Computed properties of Cu5NiSe8 (F-43m)

Cu5NiSe8 was built from Co5NiSe8 (F-43m) by replacing Co by Zn, then replacing Zn by Cu.

How was it computed?
VASP relaxed the cell in r2SCAN, with PBE PAW potentials (Ni, Cu, Se), a 500 eV cutoff, Gaussian smearing of 0.1 eV. A copy was also relaxed with PBEsol (VASP) and the machine-learned potential PET-OMat-S.

Computing times, on virtual CPUs of a shared Intel Xeon server
Method | k-points | One run
r2SCAN (VASP) | 5×5×5 | not given
r2SCAN (GPAW) | 5×5×5 | 12 min on 8 CPUs
PBEsol (VASP) | 5×5×5 | not given
TM (VASP) | 5×5×5 | not given
PET-OMat-S | n/a | under 1 s on 1 CPU
PBEsol+DMFT (w2dynamics) | 6×6×6 | not given
One run is the wall time to compute the 14-atom cell from scratch, at fixed geometry with those k-points, plus any analysis of its bands, orbitals and charges, which differs between methods. DMFT's k-points and times are for primitive cells, which can have fewer atoms, and one run covers its bands and all the iterations of its loop.

The properties listed below are for a state with no moment on Ni. The density of states is a broadened average over interpolated bands, and can be 20% or more from the value at the Fermi level itself.

Where are the atoms?
The crystal is cubic (F-43m). Its primitive cell in POSCAR format:
Cu5NiSe8
1.0
0 5.0929 5.0929
5.0929 0 5.0929
5.0929 5.0929 0
Cu Ni Se
5 1 8
Direct
0.75 0.75 0.75
0.3752 0.8744 0.3752
0.3752 0.3752 0.8744
0.3752 0.3752 0.3752
0.8744 0.3752 0.3752
0 0 0
0.618 0.1459 0.618
0.618 0.618 0.1459
0.618 0.618 0.618
0.1459 0.618 0.618
0.1297 0.6109 0.1297
0.1297 0.1297 0.6109
0.1297 0.1297 0.1297
0.6109 0.1297 0.1297

What does the calculation predict?
Property | Method and value
Formation energy (eV/atom) | r2SCAN gives −0.101, PBEsol gives −0.075, PET-OMat-S gives −0.075
Volume per atom (Å³) | r2SCAN gives 18.87, PBEsol gives 18.38, PET-OMat-S gives 19.24
Bulk modulus (GPa) | PET-OMat-S gives 83
Density of states within 0.4 eV of E_F (states/eV per atom) | r2SCAN gives 0.77, PBEsol gives 0.76

It has no band gap in r2SCAN, and the states at the Fermi level are mainly Se p and Cu d. Dynamical mean-field theory (PBEsol+DMFT in w2dynamics; U = 9.4 eV and J = 0.98 eV on Cu d; U = 8.5 eV and J = 0.93 eV on Ni d; a static U of 3 eV on Se p) describes the paramagnet at 600 K. Such results depend on U and J, and some true Mott insulators stay metals. The paramagnet is a Fermi liquid. It has a mass enhancement of 1.1 and no large unscreened d moment.

What is known of its stability?
At 0 K, PET-OMat-S finds no imaginary vibration at the zone centre.